Relaxed structures: WMoS4

A uniaxial stress strained a sheet of WMoS4 in its plane, at right angles to a shortest lattice vector. Positive strain is tensile. The atoms and the rest of the lattice relaxed, so that the only stress is the imposed one.

A sheet of WMoS4, +1% uniaxial strain in its plane, at right angles to a shortest lattice vector, relaxed in PBEsol (VASP):
6
Lattice="5.4996 0 0 0 3.1372 0 0 0 16.1355" pbc="T T F"
S 3.668 0 6.509
S 0.918 1.569 6.509
Mo 0.002 0 8.067
W 2.742 1.569 8.067
S 3.668 0 9.626
S 0.918 1.569 9.625

A sheet of WMoS4, +2% uniaxial strain in its plane, at right angles to a shortest lattice vector, relaxed in PBEsol (VASP):
6
Lattice="5.5541 0 0 0 3.1311 0 0 0 16.1355" pbc="T T F"
S 3.705 0 6.513
S 0.929 1.566 6.513
Mo 0.001 0 8.067
W 2.766 1.566 8.067
S 3.705 0 9.621
S 0.929 1.566 9.621

A sheet of WMoS4, +3% uniaxial strain in its plane, at right angles to a shortest lattice vector, relaxed in PBEsol (VASP):
6
Lattice="5.6085 0 0 0 3.1252 0 0 0 16.1355" pbc="T T F"
S 3.742 0 6.518
S 0.94 1.563 6.518
Mo 5.607 0 8.067
W 2.791 1.563 8.067
S 3.742 0 9.616
S 0.94 1.563 9.616

A sheet of WMoS4, +3% uniaxial strain in its plane, at right angles to a shortest lattice vector, other dimensions held, relaxed in PBEsol (VASP):
6
Lattice="5.6085 0 0 0 3.1438 0 0 0 16.1355" pbc="T T F"
S 3.741 0 6.521
S 0.939 1.572 6.521
Mo 0 0 8.067
W 2.792 1.572 8.067
S 3.741 0 9.613
S 0.939 1.572 9.613
